Computed properties of SrSc2FeO6 (R-3)

The starting structure is that of CaLa2FeO6 (R-3), with La replaced by Sc and Ca replaced by Sr.

Method
Structure relaxed by r2SCAN in the program VASP. Also run on that structure: the hybrid HSEsol (VASP). Relaxed separately: PBEsol (VASP) and the machine-learned potential CHGNet 0.3.0.

Computing times, on virtual CPUs of a shared Intel Xeon server
Method | k-points | One run
r2SCAN (VASP) | 8×8×8 | not given
r2SCAN (GPAW) | 8×8×8 | 15 min on 8 CPUs
PBEsol (VASP) | 8×8×8 | not given
LAK (VASP) | 8×8×8 | not given
HSEsol (VASP) | 4×4×4 | not given
CHGNet 0.3.0 | n/a | under 1 s on 1 CPU
One run is the wall time to compute the 10-atom cell from scratch, at fixed geometry with those k-points, plus any analysis of its bands, orbitals and charges, which differs between methods.

The density of states is a broadened average over interpolated bands, and can be 20% or more from the value at the Fermi level itself. The spins were started parallel, and another order may lie lower.

Structure
The crystal is trigonal (R-3). Its primitive cell in POSCAR format:
SrSc2FeO6
1.0
2.8198 1.628 4.5475
-2.8198 1.628 4.5475
0 -3.256 4.5475
O Sc Fe Sr
6 2 1 1
Direct
0.8315 0.3685 0.0508
0.0508 0.8315 0.3685
0.3685 0.0508 0.8315
0.1685 0.6315 0.9492
0.6315 0.9492 0.1685
0.9492 0.1685 0.6315
0.7994 0.7994 0.7994
0.2006 0.2006 0.2006
0 0 0
0.5 0.5 0.5

Stability
At 0 K, CHGNet 0.3.0 finds it unstable, with imaginary vibration in a supercell of 80 atoms (down to 293i cm⁻¹).

Properties
Band gap (eV): r2SCAN gives 0.68, HSEsol gives 2.89, PBEsol gives 0.00
Formation energy (eV/atom): r2SCAN gives −2.828, PBEsol gives −2.658
Spin moment per atom (μB): r2SCAN gives 0.20, HSEsol gives 0.20, PBEsol gives 0.20
Volume per atom (Å³): r2SCAN gives 12.53, PBEsol gives 12.33, CHGNet 0.3.0 gives 13.48
Bulk modulus (GPa): CHGNet 0.3.0 gives 96
Density of states at E_F (states/eV per atom): PBEsol gives 0.56

In r2SCAN the valence edge is mainly Fe d and O p; the conduction edge is mainly Fe d. In GPAW, r2SCAN converged to another spin state.